Ba2SrNi6P6 (Immm)

The starting structure is that of SrNi2P2 (Immm), with the Sr on one of its sites replaced by Ba.

Method
VASP relaxed the atoms and the lattice in PBE, with PBE PAW potentials (P, Ni_pv, Sr_sv, Ba_sv_GW), a 520 eV cutoff, Gaussian smearing of 0.1 eV and 7×7×7 k-points along the computed cell's own vectors. The spins are collinear and spin–orbit coupling is left out, so no moment has an orbital part. An atom's moment is the part within a sphere round it, so the atoms' moments needn't add up to the cell's.

Computing times, on virtual CPUs of a shared Intel Xeon server
Method | k-points | Work | Runs | Total CPU time
PBE (VASP) | 7×7×7 | 1 cell of 15 atoms, relaxed | 5 | 6.8 h
A total includes any relaxation, mostly from another method's geometry, and further runs for band edges, spin states, other properties or references, whose cells and meshes can differ.

The PBE formation energy is against the pure elements, each relaxed by the same method, and has no fitted corrections. In a test on known compounds, such values lay typically 0.05 eV per atom from measured enthalpies, and over 0.18 in one case of ten. It doesn't show whether the crystal is stable against other compounds.

Structure
The crystal is orthorhombic, Immm (No. 71), with a = 3.919 Å, b = 11.672 Å, c = 11.773 Å. These and the sites are of the conventional cell, and the computed one has 15 atoms.

Element | Site | Position | Spin moment in PBE (μB)
P | 8l | 0, 0.3482, 0.3326 | 0.00
P | 4g | 0, 0.3371, 0 | 0.00
Ni | 8l | 0, 0.2467, 0.1685 | 0.00
Ni | 4h | 1/2, 0.2425, 0 | 0.00
Sr | 2a | 0, 0, 0 | 0.00
Ba | 4i | 0, 0, 0.3375 | 0.00

Results
Net spin moment of the 15-atom cell: PBE gives 0.00 μB
Formation energy: PBE gives −0.799 eV/atom
Volume: PBE gives 17.95 Å³ per atom

In PBE the state given has no atom with a moment of 0.1 μB or more, and no gap or one of under 0.1 eV. Its spins started with sizes of 1.5 μB on Ni. The crystal was first relaxed from a start with parallel spins, and two other patterns of signs were then tried at that geometry. Both ended with much the same moments as the first. An order that wasn't tried may lie lower. The relaxation kept the symmetry of the atoms and their starting spins. Any distortions of under 0.02 Å were then averaged out.